Magnetic moments of Ho2Ni2In (P4/mbm)

The starting structure is Materials Project mp-1078878.

Method
VASP relaxed the atoms and the lattice in PBE, with PBE PAW potentials (Ni_pv, In_d, Ho_3), a 520 eV cutoff, Gaussian smearing of 0.1 eV and 4×4×7 k-points along the computed cell's own vectors. The spins are collinear and spin–orbit coupling is left out, so no moment has an orbital part. An atom's moment is the part within a sphere round it, so the atoms' moments needn't add up to the cell's.

Computing times, on virtual CPUs of a shared Intel Xeon server
Method | k-points | Work | Runs | Total CPU time
PBE (VASP) | 4×4×7 | 1 cell of 10 atoms, relaxed | 7 | 14 h
A total includes any relaxation, mostly from another method's geometry, and further runs for band edges, spin states, other properties or references, whose cells and meshes can differ.

The 4f electrons of Ho are frozen in the core, as in Ho³⁺, so no computed moment includes theirs. By Hund's rules the free ion has 10 μB, from spin and orbit together, and a crystal's field can lower that. The PBE formation energy is against the pure elements, each relaxed by the same method, and has no fitted corrections. In a test on known compounds, such values lay typically 0.05 eV per atom from measured enthalpies, and over 0.18 in one case of ten. It doesn't show whether the crystal is stable against other compounds.

Structure
The crystal is tetragonal (P4/mbm). Its 10-atom cell in JSON:
{"lattice_angstrom": [[7.3571, 0.0, 0.0], [0.0, 7.3571, 0.0], [0.0, 0.0, 3.6409]], "species": ["Ni", "Ni", "Ni", "Ni", "In", "In", "Ho", "Ho", "Ho", "Ho"], "fractional": [[0.6199, 0.1199, 0.0], [0.3801, 0.8801, 0.0], [0.8801, 0.6199, 0.0], [0.1199, 0.3801, 0.0], [0.5, 0.5, 0.0], [0.0, 0.0, 0.0], [0.1754, 0.6754, 0.5], [0.8246, 0.3246, 0.5], [0.3246, 0.1754, 0.5], [0.6754, 0.8246, 0.5]]}

Spin moments in μB, without the 4f electrons of Ho, in the same order of atoms:
PBE: 0.00 0.00 0.00 0.00 0.00 0.00 0.00 0.00 0.00 0.00

Results
Net spin moment of the 10-atom cell, without the 4f electrons of Ho: PBE gives 0.00 μB
Formation energy: PBE gives −0.525 eV/atom
Volume: PBE gives 19.71 Å³ per atom

In PBE the state given has no atom with a moment of 0.1 μB or more, and no gap or one of under 0.1 eV. Its spins started with sizes of 1.5 μB on Ni. The crystal was first relaxed from a start with parallel spins, and two other patterns of signs were then tried at that geometry. Both ended with much the same moments as the first. An order that wasn't tried may lie lower. The relaxation kept the symmetry of the atoms and their starting spins. Any distortions of under 0.02 Å were then averaged out.